Relaxed structures: InGaAlN3

In InGaAlN3, every N atom was replaced by P, As or Sb. Each began in the structure of InGaAlN3, and the atoms and the lattice relaxed within its symmetry.

InGaAlP3 (P63mc), relaxed in PBEsol:
{"group": "P6_3mc", "cell": {"a": 3.944, "c": 19.529}, "sites": [["Al", "2b", "1/3", "2/3", 0.0038], ["Ga", "2b", "1/3", "2/3", 0.6645], ["In", "2b", "1/3", "2/3", 0.3354], ["P", "2b", "1/3", "2/3", 0.1257], ["P", "2b", "1/3", "2/3", 0.4656], ["P", "2b", "1/3", "2/3", 0.7851]]}

InGaAlAs3 (P63mc), relaxed in PBEsol:
{"group": "P6_3mc", "cell": {"a": 4.092, "c": 20.262}, "sites": [["Al", "2b", "1/3", "2/3", 0.0034], ["As", "2b", "1/3", "2/3", 0.1255], ["As", "2b", "1/3", "2/3", 0.4653], ["As", "2b", "1/3", "2/3", 0.7856], ["Ga", "2b", "1/3", "2/3", 0.6647], ["In", "2b", "1/3", "2/3", 0.3354]]}

InGaAlSb3 (P63mc), relaxed in PBEsol:
{"group": "P6_3mc", "cell": {"a": 4.417, "c": 21.843}, "sites": [["Al", "2b", "1/3", "2/3", 0.0033], ["Ga", "2b", "1/3", "2/3", 0.6648], ["In", "2b", "1/3", "2/3", 0.3353], ["Sb", "2b", "1/3", "2/3", 0.1262], ["Sb", "2b", "1/3", "2/3", 0.4642], ["Sb", "2b", "1/3", "2/3", 0.7862]]}
